Relaxed structures: C4H9NO4Se

Hydrostatic pressure was applied to C4H9NO4Se. The atoms and the lattice relaxed at each pressure.

C4H9NO4Se (Pc), at 1 GPa, relaxed in HSE06+D3 (VASP):
{"group": "Pc", "cell": {"a": 6.923, "b": 4.832, "c": 11.908, "beta": 117.14}, "sites": [["C", "2a", 0.1661, 0.3246, 0.2767], ["C", "2a", 0.5827, 0.3354, 0.9753], ["C", "2a", 0.7691, 0.4835, 0.4901], ["C", "2a", 0.9849, 0.4875, 0.7675], ["H", "2a", 0.0484, 0.3584, 0.852], ["H", "2a", 0.2717, 0.1398, 0.5201], ["H", "2a", 0.3117, 0.308, 0.6529], ["H", "2a", 0.3326, 0.0439, 0.1527], ["H", "2a", 0.4077, 0.0279, 0.8771], ["H", "2a", 0.517, 0.1601, 0.6381], ["H", "2a", 0.7139, 0.3545, 0.4058], ["H", "2a", 0.8525, 0.3876, 0.2654], ["H", "2a", 0.904, 0.3904, 0.9964], ["N", "2a", 0.3568, 0.1398, 0.617], ["O", "2a", 0.2092, 0.1273, 0.3552], ["O", "2a", 0.2627, 0.3647, 0.2117], ["O", "2a", 0.476, 0.3685, 0.0319], ["O", "2a", 0.5465, 0.1373, 0.8922], ["Se", "2a", 0.8716, 0.2275, 0.6294]]}

C4H9NO4Se (Pc), at 1 GPa, relaxed in rVV10 (our DFT code):
{"group": "Pc", "cell": {"a": 6.918, "b": 4.847, "c": 11.891, "beta": 117.07}, "sites": [["C", "2a", 0.165, 0.3297, 0.278], ["C", "2a", 0.5817, 0.3413, 0.9737], ["C", "2a", 0.7688, 0.4763, 0.4876], ["C", "2a", 0.9839, 0.4791, 0.7691], ["H", "2a", 0.047, 0.3498, 0.8542], ["H", "2a", 0.2696, 0.1322, 0.5205], ["H", "2a", 0.3151, 0.301, 0.6557], ["H", "2a", 0.336, 0.0533, 0.1552], ["H", "2a", 0.4088, 0.0286, 0.8767], ["H", "2a", 0.5204, 0.1519, 0.6375], ["H", "2a", 0.7136, 0.3481, 0.4024], ["H", "2a", 0.8478, 0.3983, 0.2649], ["H", "2a", 0.9062, 0.3982, 0.9955], ["N", "2a", 0.359, 0.1316, 0.6183], ["O", "2a", 0.2015, 0.1248, 0.3537], ["O", "2a", 0.2682, 0.3726, 0.2153], ["O", "2a", 0.4702, 0.3765, 0.0286], ["O", "2a", 0.55, 0.136, 0.8918], ["Se", "2a", 0.8724, 0.2118, 0.6286]]}

C4H9NO4Se (Pc), at 1 GPa, relaxed in r2SCAN+D3(BJ) (our DFT code):
{"group": "Pc", "cell": {"a": 6.885, "b": 4.801, "c": 11.904, "beta": 117.48}, "sites": [["C", "2a", 0.1666, 0.327, 0.278], ["C", "2a", 0.5804, 0.3381, 0.974], ["C", "2a", 0.7689, 0.48, 0.4889], ["C", "2a", 0.9833, 0.4822, 0.7668], ["H", "2a", 0.0456, 0.354, 0.852], ["H", "2a", 0.2704, 0.1361, 0.5216], ["H", "2a", 0.3167, 0.3062, 0.6555], ["H", "2a", 0.3372, 0.0474, 0.1556], ["H", "2a", 0.4053, 0.0279, 0.8764], ["H", "2a", 0.5207, 0.1565, 0.6378], ["H", "2a", 0.7134, 0.3531, 0.4037], ["H", "2a", 0.8475, 0.3931, 0.2618], ["H", "2a", 0.9054, 0.3922, 0.9969], ["N", "2a", 0.3599, 0.1366, 0.6186], ["O", "2a", 0.2042, 0.1258, 0.3549], ["O", "2a", 0.2692, 0.3681, 0.2164], ["O", "2a", 0.4713, 0.3723, 0.0293], ["O", "2a", 0.5458, 0.1373, 0.8912], ["Se", "2a", 0.8732, 0.2174, 0.628]]}

C4H9NO4Se (Pc), at 2 GPa, relaxed in HSE06+D3 (VASP):
{"group": "Pc", "cell": {"a": 6.738, "b": 4.785, "c": 11.812, "beta": 116.83}, "sites": [["C", "2a", 0.1646, 0.3279, 0.2788], ["C", "2a", 0.5827, 0.3384, 0.9735], ["C", "2a", 0.774, 0.4787, 0.4891], ["C", "2a", 0.9777, 0.4813, 0.7663], ["H", "2a", 0.0385, 0.3515, 0.8513], ["H", "2a", 0.2683, 0.1337, 0.5215], ["H", "2a", 0.3175, 0.3034, 0.6564], ["H", "2a", 0.3363, 0.052, 0.1554], ["H", "2a", 0.4063, 0.0264, 0.8769], ["H", "2a", 0.5227, 0.1514, 0.6363], ["H", "2a", 0.7193, 0.3499, 0.4041], ["H", "2a", 0.8384, 0.3944, 0.2608], ["H", "2a", 0.9138, 0.3944, 0.9972], ["N", "2a", 0.3596, 0.1328, 0.6185], ["O", "2a", 0.2011, 0.1252, 0.3551], ["O", "2a", 0.2722, 0.3706, 0.2179], ["O", "2a", 0.4689, 0.3749, 0.0282], ["O", "2a", 0.5498, 0.1348, 0.8922], ["Se", "2a", 0.8731, 0.2187, 0.628]]}

C4H9NO4Se (Pc), at 2 GPa, relaxed in rVV10 (our DFT code):
{"group": "Pc", "cell": {"a": 6.747, "b": 4.799, "c": 11.811, "beta": 116.76}, "sites": [["C", "2a", 0.1632, 0.3332, 0.2799], ["C", "2a", 0.5821, 0.3444, 0.9724], ["C", "2a", 0.774, 0.4718, 0.4871], ["C", "2a", 0.9768, 0.4726, 0.7678], ["H", "2a", 0.0367, 0.3429, 0.8533], ["H", "2a", 0.2663, 0.1275, 0.5217], ["H", "2a", 0.3206, 0.2974, 0.6587], ["H", "2a", 0.3388, 0.0604, 0.1573], ["H", "2a", 0.4075, 0.0278, 0.8765], ["H", "2a", 0.5255, 0.1435, 0.6357], ["H", "2a", 0.7199, 0.344, 0.4012], ["H", "2a", 0.8341, 0.4051, 0.26], ["H", "2a", 0.9159, 0.4015, 0.9969], ["N", "2a", 0.3614, 0.1257, 0.6194], ["O", "2a", 0.1946, 0.1244, 0.3542], ["O", "2a", 0.2757, 0.3772, 0.2205], ["O", "2a", 0.4653, 0.3814, 0.0262], ["O", "2a", 0.5523, 0.1353, 0.8913], ["Se", "2a", 0.8743, 0.2031, 0.6274]]}

C4H9NO4Se (Pc), at 2 GPa, relaxed in r2SCAN+D3(BJ) (our DFT code):
{"group": "Pc", "cell": {"a": 6.7, "b": 4.747, "c": 11.825, "beta": 117.01}, "sites": [["C", "2a", 0.1643, 0.3303, 0.28], ["C", "2a", 0.5809, 0.341, 0.9724], ["C", "2a", 0.7752, 0.4762, 0.4886], ["C", "2a", 0.975, 0.476, 0.7653], ["H", "2a", 0.0333, 0.3467, 0.8505], ["H", "2a", 0.267, 0.1304, 0.5231], ["H", "2a", 0.3226, 0.3021, 0.6587], ["H", "2a", 0.3405, 0.0555, 0.158], ["H", "2a", 0.404, 0.0268, 0.8762], ["H", "2a", 0.526, 0.1474, 0.6354], ["H", "2a", 0.7222, 0.3496, 0.4029], ["H", "2a", 0.8324, 0.3994, 0.2566], ["H", "2a", 0.9166, 0.3942, 0.999], ["N", "2a", 0.3626, 0.1298, 0.6199], ["O", "2a", 0.1962, 0.1247, 0.3552], ["O", "2a", 0.2773, 0.3733, 0.222], ["O", "2a", 0.4651, 0.3782, 0.026], ["O", "2a", 0.5489, 0.1355, 0.8909], ["Se", "2a", 0.8749, 0.2087, 0.6268]]}

C4H9NO4Se (Pc), at 3 GPa, relaxed in HSE06+D3 (VASP):
{"group": "Pc", "cell": {"a": 6.583, "b": 4.725, "c": 11.757, "beta": 116.29}, "sites": [["C", "2a", 0.1621, 0.3306, 0.2805], ["C", "2a", 0.5838, 0.3409, 0.9721], ["C", "2a", 0.7808, 0.4759, 0.4894], ["C", "2a", 0.9699, 0.4762, 0.7649], ["H", "2a", 0.0263, 0.3448, 0.8496], ["H", "2a", 0.265, 0.1283, 0.5227], ["H", "2a", 0.3215, 0.3003, 0.6587], ["H", "2a", 0.3387, 0.0595, 0.1574], ["H", "2a", 0.4057, 0.0256, 0.8765], ["H", "2a", 0.5264, 0.1441, 0.6339], ["H", "2a", 0.7298, 0.3468, 0.4044], ["H", "2a", 0.8248, 0.3989, 0.2562], ["H", "2a", 0.9248, 0.3948, 0.9999], ["N", "2a", 0.3612, 0.127, 0.6193], ["O", "2a", 0.1942, 0.1238, 0.3554], ["O", "2a", 0.2785, 0.3752, 0.2226], ["O", "2a", 0.4637, 0.3802, 0.025], ["O", "2a", 0.5532, 0.1331, 0.8918], ["Se", "2a", 0.8748, 0.2111, 0.6271]]}

C4H9NO4Se (Pc), at 3 GPa, relaxed in rVV10 (our DFT code):
{"group": "Pc", "cell": {"a": 6.606, "b": 4.75, "c": 11.757, "beta": 116.41}, "sites": [["C", "2a", 0.1611, 0.3361, 0.2815], ["C", "2a", 0.5829, 0.3468, 0.9713], ["C", "2a", 0.7795, 0.4687, 0.487], ["C", "2a", 0.9699, 0.4673, 0.7664], ["H", "2a", 0.0261, 0.3363, 0.8518], ["H", "2a", 0.2637, 0.1237, 0.5229], ["H", "2a", 0.3253, 0.2951, 0.661], ["H", "2a", 0.3408, 0.0663, 0.1591], ["H", "2a", 0.4064, 0.0271, 0.8763], ["H", "2a", 0.5295, 0.1365, 0.6339], ["H", "2a", 0.7277, 0.341, 0.4009], ["H", "2a", 0.8218, 0.4105, 0.2555], ["H", "2a", 0.9252, 0.4029, 0.9988], ["N", "2a", 0.3634, 0.1209, 0.6203], ["O", "2a", 0.1885, 0.1244, 0.3548], ["O", "2a", 0.2813, 0.3807, 0.2247], ["O", "2a", 0.4613, 0.3855, 0.0241], ["O", "2a", 0.5543, 0.1347, 0.8908], ["Se", "2a", 0.8762, 0.1958, 0.6264]]}

C4H9NO4Se (Pc), at 4 GPa, relaxed in HSE06+D3 (VASP):
{"group": "Pc", "cell": {"a": 6.448, "b": 4.665, "c": 11.717, "beta": 115.7}, "sites": [["C", "2a", 0.1596, 0.3332, 0.2822], ["C", "2a", 0.5848, 0.3433, 0.9707], ["C", "2a", 0.7875, 0.4738, 0.4897], ["C", "2a", 0.9618, 0.472, 0.7633], ["H", "2a", 0.0128, 0.3385, 0.8472], ["H", "2a", 0.2627, 0.1225, 0.5243], ["H", "2a", 0.3256, 0.2965, 0.6609], ["H", "2a", 0.3409, 0.0676, 0.1592], ["H", "2a", 0.4053, 0.0248, 0.8763], ["H", "2a", 0.53, 0.1361, 0.6319], ["H", "2a", 0.7408, 0.3438, 0.405], ["H", "2a", 0.8118, 0.4021, 0.2514], ["H", "2a", 0.9349, 0.3942, 0.0023], ["N", "2a", 0.363, 0.1205, 0.6201], ["O", "2a", 0.1876, 0.1228, 0.356], ["O", "2a", 0.2847, 0.3801, 0.2274], ["O", "2a", 0.4585, 0.3862, 0.0217], ["O", "2a", 0.5561, 0.1313, 0.8915], ["Se", "2a", 0.8766, 0.2045, 0.6263]]}

C4H9NO4Se (Pc), at 4 GPa, relaxed in rVV10 (our DFT code):
{"group": "Pc", "cell": {"a": 6.476, "b": 4.691, "c": 11.732, "beta": 115.82}, "sites": [["C", "2a", 0.1584, 0.3384, 0.2832], ["C", "2a", 0.5843, 0.3483, 0.9701], ["C", "2a", 0.7865, 0.4674, 0.4876], ["C", "2a", 0.9616, 0.4635, 0.7644], ["H", "2a", 0.0118, 0.3303, 0.849], ["H", "2a", 0.2614, 0.1198, 0.5244], ["H", "2a", 0.3295, 0.2933, 0.6629], ["H", "2a", 0.3426, 0.0723, 0.1606], ["H", "2a", 0.4059, 0.0261, 0.876], ["H", "2a", 0.5328, 0.1297, 0.6318], ["H", "2a", 0.7395, 0.3392, 0.4019], ["H", "2a", 0.8088, 0.413, 0.2503], ["H", "2a", 0.9356, 0.4011, 0.0016], ["N", "2a", 0.365, 0.1163, 0.6209], ["O", "2a", 0.1824, 0.1243, 0.356], ["O", "2a", 0.2866, 0.3841, 0.2293], ["O", "2a", 0.4576, 0.3894, 0.0216], ["O", "2a", 0.5568, 0.1332, 0.8901], ["Se", "2a", 0.8781, 0.19, 0.6254]]}

C4H9NO4Se (Pc), at 4 GPa, relaxed in r2SCAN+D3(BJ) (our DFT code):
{"group": "Pc", "cell": {"a": 6.416, "b": 4.647, "c": 11.732, "beta": 116.11}, "sites": [["C", "2a", 0.1595, 0.3355, 0.2832], ["C", "2a", 0.583, 0.3453, 0.97], ["C", "2a", 0.7877, 0.4707, 0.4891], ["C", "2a", 0.9601, 0.4666, 0.7624], ["H", "2a", 0.0096, 0.334, 0.8468], ["H", "2a", 0.2615, 0.1226, 0.5255], ["H", "2a", 0.3313, 0.2974, 0.6628], ["H", "2a", 0.344, 0.0674, 0.1612], ["H", "2a", 0.4029, 0.0253, 0.8758], ["H", "2a", 0.5335, 0.1332, 0.6314], ["H", "2a", 0.7411, 0.3434, 0.4035], ["H", "2a", 0.8069, 0.4084, 0.2477], ["H", "2a", 0.9369, 0.3961, 0.0035], ["N", "2a", 0.3661, 0.1201, 0.6213], ["O", "2a", 0.1837, 0.1243, 0.3566], ["O", "2a", 0.2884, 0.3804, 0.2305], ["O", "2a", 0.4565, 0.3864, 0.021], ["O", "2a", 0.5542, 0.1333, 0.8899], ["Se", "2a", 0.8784, 0.1955, 0.6252]]}
